Relaxed structures: Hf2MnRh

The outermost plane of Mn on both faces of a (110) film of Hf2MnRh was replaced by Fe, Cu or Ir. The film has 16 atoms in its cell. They relaxed, at the in-plane lattice that an earlier step gave it.

A (110) film of Hf2MnRh, about 9 Å thick, spin-polarized, relaxed in PBEsol:
16
Lattice="4.4874 0 0 0 6.3462 0 0 0 19.7311" pbc="T T F"
Hf 0 1.566 6.46
Hf 0 4.78 6.46
Rh 2.244 0 6.63
Mn 2.244 3.173 6.591
Mn 0 0 8.695
Hf 2.244 1.57 8.748
Rh 0 3.173 8.704
Hf 2.244 4.776 8.748
Rh 2.244 0 11.027
Hf 0 1.603 10.984
Mn 2.244 3.173 11.036
Hf 0 4.743 10.984
Mn 0 0 13.141
Rh 0 3.173 13.101
Hf 2.244 1.607 13.271
Hf 2.244 4.739 13.271

A (110) film of Hf2MnRh, about 9 Å thick, with Fe for the outermost Mn, spin-polarized, relaxed in PBEsol:
16
Lattice="4.4874 0 0 0 6.3462 0 0 0 19.8123" pbc="T T F"
Hf 0 1.592 6.529
Hf 0 4.754 6.529
Rh 2.244 0 6.666
Fe 2.244 3.173 6.783
Mn 0 0 8.724
Hf 2.244 1.587 8.77
Rh 0 3.173 8.777
Hf 2.244 4.759 8.77
Rh 2.244 0 11.035
Hf 0 1.586 11.042
Hf 0 4.76 11.042
Mn 2.244 3.173 11.088
Fe 0 0 13.029
Rh 0 3.173 13.146
Hf 2.244 1.581 13.283
Hf 2.244 4.765 13.283

A (110) film of Hf2MnRh, about 9 Å thick, with Cu for the outermost Mn, relaxed in PBEsol:
16
Lattice="4.4874 0 0 0 6.3462 0 0 0 19.8123" pbc="T T F"
Hf 0 1.5 6.497
Hf 0 4.846 6.497
Rh 2.244 0 6.661
Cu 2.244 3.173 6.653
Mn 0 0 8.728
Rh 0 3.173 8.716
Hf 2.244 1.553 8.8
Hf 2.244 4.793 8.8
Hf 0 1.62 11.012
Hf 0 4.726 11.012
Rh 2.244 0 11.097
Mn 2.244 3.173 11.084
Cu 0 0 13.159
Rh 0 3.173 13.151
Hf 2.244 1.673 13.316
Hf 2.244 4.673 13.316

A (110) film of Hf2MnRh, about 9 Å thick, with Ir for the outermost Mn, relaxed in PBEsol:
16
Lattice="4.4874 0 0 0 6.3462 0 0 0 19.8123" pbc="T T F"
Hf 0 1.574 6.449
Hf 0 4.772 6.449
Rh 2.244 0 6.658
Ir 2.244 3.173 6.662
Mn 0 0 8.713
Hf 2.244 1.568 8.786
Rh 0 3.173 8.761
Hf 2.244 4.779 8.786
Hf 0 1.605 11.026
Hf 0 4.741 11.026
Rh 2.244 0 11.051
Mn 2.244 3.173 11.099
Ir 0 0 13.15
Rh 0 3.173 13.154
Hf 2.244 1.599 13.363
Hf 2.244 4.747 13.363
